Relaxed structures: CsReS4

In CsReS4, every Cs atom was replaced by Li, Na, Ag or Tl. Each began in the structure of CsReS4, and the atoms and the lattice relaxed within its symmetry.

TlReS4 (I41/amd), held on the lattice of CsReS4, relaxed in PBE (Quantum ESPRESSO):
{"group": "I4_1/amd", "origin": 2, "cell": {"a": 6.788, "c": 18.976}, "sites": [["Re", "4a", 0, 0.25, 0.875], ["S", "16h", 0, 0.0097, 0.1904], ["Tl", "4b", 0, 0.25, 0.375]]}
